Computed properties of Ba3Mg3Pd3ZnCd2 (Cm)

This crystal was built from BaMgPdZn (R3m) by replacing 66.7% of the Zn by Cd in an ordered pattern.

How was it computed?
The DFT code relaxed the cell in r2SCAN, with the DFT code's soft PAW datasets, plane waves to 500 eV, Gaussian smearing of 0.1 eV. A copy was also relaxed with the hybrid HSE12s and PBEsol.

Computing times, on virtual CPUs of a shared AMD EPYC server
Method | k-points | One run
r2SCAN | 6×6×6 | 3.8 min on 2 CPUs
PBEsol | 6×6×6 | 4.6 min on 1 CPU
r2SCAN+SOC | 6×6×6 | 3.9 min on 8 CPUs
HSE12s | 6×6×6 | 1.9 min on 16 CPUs
One run is the wall time to compute the 12-atom cell from scratch, at fixed geometry with those k-points, plus any analysis of its bands, orbitals and charges, which differs between methods.

HSE12s tends to make a metal's bands too wide and its moments too large, so a GGA is often nearer to measurement. HSE12s is a refit of the screened hybrid HSE06, with more exact exchange of half the range. The density of states is a broadened average over interpolated bands, and can be 20% or more from the value at the Fermi level itself.

What does the calculation predict?
Property | Method and value
Formation energy (eV/atom) | r2SCAN gives −0.446, PBEsol gives −0.407
Volume per atom (Å³) | r2SCAN gives 27.81, HSE12s gives 28.41, PBEsol gives 26.69
Bulk modulus (GPa) | PBEsol gives 38
Density of states within 0.4 eV of E_F (states/eV per atom) | r2SCAN gives 0.54, HSE12s gives 0.50, PBEsol gives 0.55
Shear modulus (GPa) | PBEsol gives 17
Debye temperature from elasticity (K) | PBEsol gives 190

It has no band gap in r2SCAN. It has none in HSE12s either.

What is known of its stability?
At 0 K, r2SCAN finds no imaginary vibration at the zone centre.

Where are the atoms?
The crystal is monoclinic, Cm (No. 8), with a = 8.207 Å, b = 14.224 Å, c = 6.335 Å, β = 115.5°. Its sites are Mg 2a (0.489, 0, 0.473), 4b (0.487, 0.3345, 0.459); Cd 4b (0.199, 0.3326, 0.596); Zn 2a (0.187, 0, 0.564); Pd 2a (0.820, 0, 0.438), 4b (0.310, 0.1623, 0.440); Ba 2a (0.007, 0, 0.998), 4b (0.495, 0.1630, 0.999).